Relaxed structures: Ba2AlTaO6

Shear strain was applied to Ba2AlTaO6 between [100] and [001]. The strain is the decrease of the right angle between them, in hundredths of a radian. Only the atoms relaxed in the strained cells.

Ba2AlTaO6 (P4/mmm), +1.8% shear strain between [100] and [001], relaxed in r2SCAN (VASP):
{"group": "P2/m", "cell": {"a": 4.007, "b": 4.007, "c": 8.017, "beta": 91.03}, "sites": [["Al", "1c", 0, 0, 0.5], ["Ba", "2n", 0.4992, 0.5, 0.2747], ["O", "1b", 0, 0.5, 0], ["O", "1d", 0.5, 0, 0], ["O", "1f", 0, 0.5, 0.5], ["O", "1g", 0.5, 0, 0.5], ["O", "2m", 0.0006, 0, 0.2466], ["Ta", "1a", 0, 0, 0]]}

Ba2AlTaO6 (P4/mmm), +1.8% shear strain between [100] and [001], relaxed in PBE (VASP):
{"group": "P2/m", "cell": {"a": 4.033, "b": 4.032, "c": 8.091, "beta": 91.03}, "sites": [["Al", "1c", 0, 0, 0.5], ["Ba", "2n", 0.499, 0.5, 0.2753], ["O", "1b", 0, 0.5, 0], ["O", "1d", 0.5, 0, 0], ["O", "1f", 0, 0.5, 0.5], ["O", "1g", 0.5, 0, 0.5], ["O", "2m", 0.0008, 0, 0.2459], ["Ta", "1a", 0, 0, 0]]}

Ba2AlTaO6 (P4/mmm), +1.8% shear strain between [100] and [001], relaxed in PBEsol (SIESTA):
{"group": "P2/m", "cell": {"a": 3.995, "b": 3.995, "c": 8.008, "beta": 91.03}, "sites": [["Al", "1c", 0, 0, 0.5], ["Ba", "2n", 0.499, 0.5, 0.2736], ["O", "1b", 0, 0.5, 0], ["O", "1d", 0.5, 0, 0], ["O", "1f", 0, 0.5, 0.5], ["O", "1g", 0.5, 0, 0.5], ["O", "2m", 0.0005, 0, 0.2457], ["Ta", "1a", 0, 0, 0]]}

Ba2AlTaO6 (P4/mmm), +3.6% shear strain between [100] and [001], relaxed in r2SCAN (VASP):
{"group": "P2/m", "cell": {"a": 4.008, "b": 4.007, "c": 8.018, "beta": 92.06}, "sites": [["Al", "1c", 0, 0, 0.5], ["Ba", "2n", 0.4984, 0.5, 0.2747], ["O", "1b", 0, 0.5, 0], ["O", "1d", 0.5, 0, 0], ["O", "1f", 0, 0.5, 0.5], ["O", "1g", 0.5, 0, 0.5], ["O", "2m", 0.0012, 0, 0.2466], ["Ta", "1a", 0, 0, 0]]}

Ba2AlTaO6 (P4/mmm), +3.6% shear strain between [100] and [001], relaxed in PBE (VASP):
{"group": "P2/m", "cell": {"a": 4.033, "b": 4.032, "c": 8.092, "beta": 92.06}, "sites": [["Al", "1c", 0, 0, 0.5], ["Ba", "2n", 0.4981, 0.5, 0.2753], ["O", "1b", 0, 0.5, 0], ["O", "1d", 0.5, 0, 0], ["O", "1f", 0, 0.5, 0.5], ["O", "1g", 0.5, 0, 0.5], ["O", "2m", 0.0015, 0, 0.2459], ["Ta", "1a", 0, 0, 0]]}

Ba2AlTaO6 (P4/mmm), +3.6% shear strain between [100] and [001], relaxed in PBEsol (SIESTA):
{"group": "P2/m", "cell": {"a": 3.996, "b": 3.995, "c": 8.009, "beta": 92.06}, "sites": [["Al", "1c", 0, 0, 0.5], ["Ba", "2n", 0.498, 0.5, 0.2736], ["O", "1b", 0, 0.5, 0], ["O", "1d", 0.5, 0, 0], ["O", "1f", 0, 0.5, 0.5], ["O", "1g", 0.5, 0, 0.5], ["O", "2m", 0.0012, 0, 0.2457], ["Ta", "1a", 0, 0, 0]]}

Ba2AlTaO6 (P4/mmm), +5.4% shear strain between [100] and [001], relaxed in r2SCAN (VASP):
{"group": "P2/m", "cell": {"a": 4.008, "b": 4.007, "c": 8.019, "beta": 93.09}, "sites": [["Al", "1c", 0, 0, 0.5], ["Ba", "2n", 0.4975, 0.5, 0.2747], ["O", "1b", 0, 0.5, 0], ["O", "1d", 0.5, 0, 0], ["O", "1f", 0, 0.5, 0.5], ["O", "1g", 0.5, 0, 0.5], ["O", "2m", 0.0018, 0, 0.2465], ["Ta", "1a", 0, 0, 0]]}

Ba2AlTaO6 (P4/mmm), +5.4% shear strain between [100] and [001], relaxed in PBE (VASP):
{"group": "P2/m", "cell": {"a": 4.034, "b": 4.032, "c": 8.093, "beta": 93.09}, "sites": [["Al", "1c", 0, 0, 0.5], ["Ba", "2n", 0.497, 0.5, 0.2753], ["O", "1b", 0, 0.5, 0], ["O", "1d", 0.5, 0, 0], ["O", "1f", 0, 0.5, 0.5], ["O", "1g", 0.5, 0, 0.5], ["O", "2m", 0.0023, 0, 0.2458], ["Ta", "1a", 0, 0, 0]]}

Ba2AlTaO6 (P4/mmm), +5.4% shear strain between [100] and [001], relaxed in PBEsol (SIESTA):
{"group": "P2/m", "cell": {"a": 3.997, "b": 3.995, "c": 8.01, "beta": 93.09}, "sites": [["Al", "1c", 0, 0, 0.5], ["Ba", "2n", 0.4969, 0.5, 0.2736], ["O", "1b", 0, 0.5, 0], ["O", "1d", 0.5, 0, 0], ["O", "1f", 0, 0.5, 0.5], ["O", "1g", 0.5, 0, 0.5], ["O", "2m", 0.0017, 0, 0.2457], ["Ta", "1a", 0, 0, 0]]}
